Pt2Ge3 (P63/mmc)

This crystal was modelled from Pt2Si3 (P63/mmc) by replacing Si by Ge.

We optimised the atoms and lattice with plane-wave r2SCAN in VASP, keeping the symmetry. For comparison we relaxed it with PBEsol (GPAW), the machine-learned potential PET-OMat-S and r2SCAN-L (VASP).

Computing times, on virtual CPUs of a shared Intel Xeon server
Method | k-points | One run
r2SCAN (VASP) | 9×9×3 | not given
r2SCAN (GPAW) | 9×9×3 | 2.1 min on 4 CPUs
PBEsol (GPAW) | 9×9×3 | 85 s on 2 CPUs
rSCAN (VASP) | 9×9×3 | not given
r2SCAN-L (VASP) | 9×9×3 | not given
HSE06 (VASP) | 10×10×4 | not given
PET-OMat-S | n/a | under 1 s on 1 CPU
One run is the wall time to compute the 10-atom cell from scratch, at fixed geometry with those k-points, plus any analysis of its bands, orbitals and charges, which differs between methods. HSE06 (VASP) takes its exact exchange from every second k-point along each axis.

r2SCAN-L is an orbital-free form of r2SCAN, which takes the density's Laplacian in place of the kinetic energy density. The density of states is a broadened average over interpolated bands, and can be 20% or more from the value at the Fermi level itself.

Method | Formation energy (eV/atom) | Volume per atom (Å³) | Density of states at E_F (states/eV per atom) | Highest phonon at Γ (cm⁻¹)
r2SCAN | −0.364 | 17.77 | 0.34 | n/a
PBEsol | −0.412 | 17.61 | 0.37 | 214
PET-OMat-S | −0.390 | 18.38 | n/a | 197
r2SCAN-L | −0.293 | 18.19 | 0.39 | n/a

It has no band gap in r2SCAN, and the states at the Fermi level are mainly Pt d and Ge p. It has none in HSE06 either.

At 0 K, PET-OMat-S finds it unstable against strain.

{"space_group": "P63/mmc (No. 194)", "abc_angstrom": [4.058, 4.058, 12.461], "angles": [90, 90, 120], "sites": [["Ge", "2b", 0, 0, 0.25], ["Ge", "4f", 0.6667, 0.3333, 0.0679], ["Pt", "4f", 0.3333, 0.6667, 0.1402]]}